Relaxed structures: Au8Cu4Bi

One point defect at a time was put into Au8Cu4Bi: Au vacancy (site 1 of 4); Au vacancy (site 2 of 4); Bi-on-Au antisite (site 2 of 4). The perfect cell has 26 atoms. Its lattice was held, and the atoms relaxed.

A neutral Au vacancy (site 1 of 4) in Au8Cu4Bi (C2/m), 26-atom cell, relaxed in r2SCAN:
25
Lattice="4.5635 4.5527 2.6166 -4.5635 4.5527 2.6166 -4.5635 -4.5766 7.8917" pbc="T T T"
Au -0.015 1.997 2.611
Au -1.665 4.553 2.617
Au 1.297 4.553 2.617
Bi 4.327 4.553 2.617
Au -2.028 0.005 2.657
Cu 2.268 2.312 3.936
Cu -2.278 6.824 3.944
Cu -2.303 -2.245 3.962
Cu -2.288 2.275 3.966
Au -4.606 2.523 5.243
Au -3.181 -0.012 5.254
Au -0.024 3.034 5.274
Au -2.439 4.553 5.349
Au 0.032 6.024 5.264
Cu -2.288 -2.299 6.542
Cu -2.303 2.221 6.547
Au -4.532 -1.495 7.861
Au -2.028 -0.029 7.851
Au -4.588 1.495 7.851
Au -0.042 2.006 7.882
Bi -3.912 4.541 7.871
Cu -2.295 2.216 9.189
Au -2.439 4.528 10.392
Au -4.579 2.532 10.514
Cu -2.278 2.258 11.798

A neutral Au vacancy (site 1 of 4) in Au8Cu4Bi (C2/m), 26-atom cell, relaxed in PBEsol:
25
Lattice="4.5285 4.5206 2.5881 -4.5285 4.5206 2.5881 -4.5285 -4.5385 7.7956" pbc="T T T"
Au -2.012 0.018 2.631
Au -0.004 1.976 2.59
Au -1.554 4.521 2.588
Au 1.336 4.521 2.588
Bi 4.403 4.521 2.588
Cu -2.276 -2.224 3.915
Cu -2.271 2.276 3.917
Cu 2.261 2.302 3.895
Cu -2.257 6.766 3.896
Au -3.221 -0.009 5.192
Au -4.559 2.544 5.188
Au -0.015 3.061 5.219
Au 0.019 5.964 5.207
Au -2.449 4.526 5.304
Cu -2.276 2.206 6.469
Au -4.51 -1.461 7.765
Au -2.012 -0.036 7.753
Au -4.544 1.442 7.753
Au -0.03 1.959 7.784
Bi -4.099 4.512 7.78
Cu -6.785 -2.264 9.076
Cu -6.799 2.227 9.055
Cu -2.267 2.201 9.077
Au -2.449 4.497 10.256
Au -4.532 2.527 10.382

A neutral Au vacancy (site 2 of 4) in Au8Cu4Bi (C2/m), 26-atom cell, relaxed in r2SCAN:
25
Lattice="4.5635 4.5527 2.6166 -4.5635 4.5527 2.6166 -4.5635 -4.5766 7.8917" pbc="T T T"
Cu -2.273 2.265 1.322
Au -2.012 -0.063 2.616
Au -1.489 4.58 2.632
Au 1.489 4.58 2.632
Au 0 2.14 2.722
Bi -4.563 4.396 2.725
Cu -2.326 2.231 3.917
Cu -2.29 6.818 3.938
Au -3.071 -0.044 5.226
Bi 0 0.587 5.196
Au -2.551 4.489 5.232
Au 0 5.797 5.186
Au -4.563 2.476 5.26
Cu -2.237 6.784 6.534
Cu -2.279 -2.286 6.555
Cu -6.803 2.251 6.579
Cu -2.324 2.251 6.579
Au 0 2.046 7.762
Au -1.492 4.509 7.842
Au -4.563 -1.657 7.868
Au -2.056 -0.027 7.888
Au -4.563 1.465 7.93
Cu -2.285 2.266 9.172
Au -4.563 2.563 10.527
Au -2.508 4.526 10.505

A neutral Au vacancy (site 2 of 4) in Au8Cu4Bi (C2/m), 26-atom cell, relaxed in PBEsol:
25
Lattice="4.5285 4.5206 2.5881 -4.5285 4.5206 2.5881 -4.5285 -4.5385 7.7956" pbc="T T T"
Cu -2.246 2.252 1.305
Cu 2.246 2.252 1.305
Au -1.97 -0.041 2.589
Au -1.45 4.532 2.609
Au 1.45 4.532 2.609
Au 0 2.083 2.711
Cu -2.309 2.237 3.869
Au 0 5.748 5.142
Au -3.082 -0.027 5.163
Bi 0 0.321 5.158
Au -4.528 2.476 5.186
Au -2.559 4.48 5.177
Bi 0 8.979 5.21
Cu -2.275 -2.264 6.488
Cu -6.76 2.248 6.494
Cu -2.297 2.248 6.494
Cu -2.219 6.758 6.457
Au 0 2.021 7.673
Au -4.528 -1.521 7.787
Au -2.004 -0.01 7.79
Au -4.528 1.448 7.834
Au -1.447 4.494 7.751
Cu -2.253 2.256 9.076
Au -4.528 2.529 10.414
Au -2.525 4.511 10.378

A neutral Bi-on-Au antisite (site 2 of 4) in Au8Cu4Bi (C2/m), 26-atom cell, relaxed in r2SCAN:
26
Lattice="4.5635 4.5527 2.6166 -4.5635 4.5527 2.6166 -4.5635 -4.5766 7.8917" pbc="T T T"
Au -1.762 -0.021 2.626
Au 0 2.134 2.621
Cu -2.319 2.239 3.91
Au -2.801 4.532 5.242
Au 0 6.264 5.191
Au -3.02 -0.046 5.26
Au -4.563 2.326 5.26
Bi 0 3.372 5.264
Cu -2.245 6.791 6.527
Cu -2.308 -2.32 6.579
Cu -6.792 2.249 6.602
Cu -2.335 2.249 6.602
Au -4.563 -1.423 7.828
Au 0 1.95 7.835
Bi -4.563 -4.435 7.896
Au -2.001 -0.046 7.892
Au -4.563 1.411 7.913
Au -1.543 4.507 7.876
Bi -4.563 4.364 7.951
Cu -2.255 2.233 9.195
Au -6.089 -0.022 10.507
Au -3.038 -0.022 10.507
Au -4.563 2.48 10.478
Au -2.563 4.506 10.509
Cu -6.872 2.22 11.796
Cu -2.255 2.22 11.796

A neutral Bi-on-Au antisite (site 2 of 4) in Au8Cu4Bi (C2/m), 26-atom cell, relaxed in PBEsol:
26
Lattice="4.5285 4.5206 2.5881 -4.5285 4.5206 2.5881 -4.5285 -4.5385 7.7956" pbc="T T T"
Au -1.798 -0.007 2.594
Au 0 2.087 2.576
Cu -2.312 2.237 3.856
Au 0 6.124 5.134
Au -3.043 -0.025 5.206
Au -4.528 2.379 5.2
Bi 0 3.28 5.206
Au -2.73 4.513 5.182
Cu -2.217 6.758 6.444
Cu -2.284 -2.287 6.5
Cu -6.732 2.249 6.539
Cu -2.325 2.249 6.539
Au -4.528 -1.423 7.743
Bi -4.528 -4.466 7.789
Au -1.984 -0.032 7.796
Au -4.528 1.375 7.831
Au 0 1.93 7.766
Bi -4.528 4.348 7.816
Au -1.486 4.496 7.794
Cu -2.283 -2.297 9.07
Cu -2.244 2.233 9.088
Au -6.005 -0.004 10.379
Au -3.052 -0.004 10.379
Au -4.528 2.505 10.36
Au -2.545 4.488 10.384
Cu -2.245 2.224 11.658
